Crystal record: RuCu3Co5 (I-4m2)

RuCu3Co5 was built from RuCu3Al5 (F222; itself made from Al2Cu by substitution) by replacing Al by Co.

Method
VASP relaxed the cell in r2SCAN, with PBE PAW potentials (Co, Cu, Ru_pv), a 500 eV cutoff, Gaussian smearing of 0.1 eV. A copy was also relaxed with PBEsol (VASP).

Computing times, on virtual CPUs of a shared Intel Xeon server
Method | k-points | One run
r2SCAN (VASP) | 8×8×8 | 8.2 min on 16 CPUs
PBEsol (VASP) | 8×8×8 | 2.3 min on 8 CPUs
One run is the wall time to compute the 9-atom cell from scratch, at fixed geometry with those k-points, plus any analysis of its bands, orbitals and charges, which differs between methods.

The cell's proportions changed by 51% as it relaxed. A machine-learned potential finds that this structure, once disturbed, distorts and gains at least 530 meV per atom. r2SCAN tends to overstate a metal's moments. The density of states is a broadened average over interpolated bands, and can be 20% or more from the value at the Fermi level itself. Bulk RuCu3Co5 was computed with parallel spins. At its relaxed geometry under PBEsol, one antiparallel start ends about 215 meV per magnetic atom higher, and no other order was tried.

Structure
The crystal is tetragonal (I-4m2). Its primitive cell in JSON:
{"lattice_angstrom": [[0.0, 0.0, -3.3374], [-3.3374, 0.0, 0.0], [1.6687, 11.0751, -1.6687]], "species": ["Co", "Co", "Co", "Co", "Co", "Cu", "Cu", "Cu", "Ru"], "fractional": [[0.9184, 0.5816, 0.1633], [0.4182, 0.0818, 0.1635], [0.25, 0.25, 0.5], [0.5816, 0.9184, 0.8367], [0.0818, 0.4182, 0.8365], [0.5, 0.5, 0.0], [0.8365, 0.1635, 0.327], [0.1635, 0.8365, 0.673], [0.75, 0.75, 0.5]]}

Stability
At 0 K, the machine-learned potential PET-OMat-S finds it unstable against strain. In r2SCAN it is unstable against its elements.

Properties
Property | r2SCAN | PBEsol
Formation energy (eV/atom) | 0.668 | 0.766
Spin moment per atom (μB) | 1.24 | 1.11
Volume per atom (Å³) | 13.71 | 13.29
Density of states at E_F (states/eV per atom) | 0.68 | 1.01

It has no band gap in r2SCAN, and the states at the Fermi level are mainly Co d.